Relaxed structures: Si

Films of Si with (11-20) faces were cut to different thicknesses. Hydrogen caps every broken bond. The in-plane lattice was held at the bulk's, and all atoms relaxed.

The (11-20) surface of Si (P63/mmc), 11.5 Å film, hydrogen-capped, relaxed in PBEsol:
32
Lattice="6.6251 0 0 0 6.3246 0 0 0 24.9604" pbc="T T F"
H 4.806 0.093 6.489
H 4.806 3.07 6.489
H 1.819 3.255 6.489
H 1.819 6.232 6.489
Si 1.099 0.404 7.717
Si 1.099 2.758 7.717
Si 5.526 3.566 7.717
Si 5.526 5.921 7.717
Si 4.416 0.4 9.617
Si 4.416 2.762 9.617
Si 2.209 3.562 9.617
Si 2.209 5.924 9.617
Si 1.104 0.399 11.525
Si 1.104 2.764 11.525
Si 5.521 3.561 11.525
Si 5.521 5.926 11.525
Si 4.416 0.399 13.435
Si 4.416 2.764 13.435
Si 2.209 3.561 13.435
Si 2.209 5.926 13.435
Si 1.103 0.4 15.344
Si 1.103 2.762 15.344
Si 5.522 3.562 15.344
Si 5.522 5.924 15.344
Si 4.411 0.404 17.244
Si 4.411 2.758 17.244
Si 2.214 3.566 17.244
Si 2.214 5.921 17.244
H 1.494 0.093 18.471
H 1.494 3.07 18.471
H 5.132 3.255 18.471
H 5.132 6.232 18.471

The (11-20) surface of Si (P63/mmc), 15.3 Å film, hydrogen-capped, relaxed in PBEsol:
40
Lattice="6.6251 0 0 0 6.3246 0 0 0 28.7865" pbc="T T F"
H 4.806 0.093 6.49
H 4.806 3.07 6.49
H 1.819 3.255 6.49
H 1.819 6.232 6.49
Si 1.099 0.404 7.717
Si 1.099 2.758 7.717
Si 5.526 3.566 7.717
Si 5.526 5.921 7.717
Si 4.416 0.4 9.617
Si 4.416 2.762 9.617
Si 2.209 3.563 9.617
Si 2.209 5.924 9.617
Si 1.104 0.399 11.526
Si 1.104 2.764 11.526
Si 5.521 3.561 11.526
Si 5.521 5.926 11.526
Si 4.417 0.398 13.437
Si 4.417 2.764 13.437
Si 2.208 3.561 13.437
Si 2.208 5.926 13.437
Si 1.104 0.398 15.349
Si 1.104 2.764 15.349
Si 5.521 3.561 15.349
Si 5.521 5.926 15.349
Si 4.416 0.399 17.261
Si 4.416 2.764 17.261
Si 2.209 3.561 17.261
Si 2.209 5.926 17.261
Si 1.103 0.4 19.169
Si 1.103 2.762 19.169
Si 5.522 3.563 19.169
Si 5.522 5.924 19.169
Si 4.411 0.404 21.069
Si 4.411 2.758 21.069
Si 2.214 3.566 21.069
Si 2.214 5.921 21.069
H 1.494 0.093 22.297
H 1.494 3.07 22.297
H 5.131 3.255 22.297
H 5.131 6.232 22.297
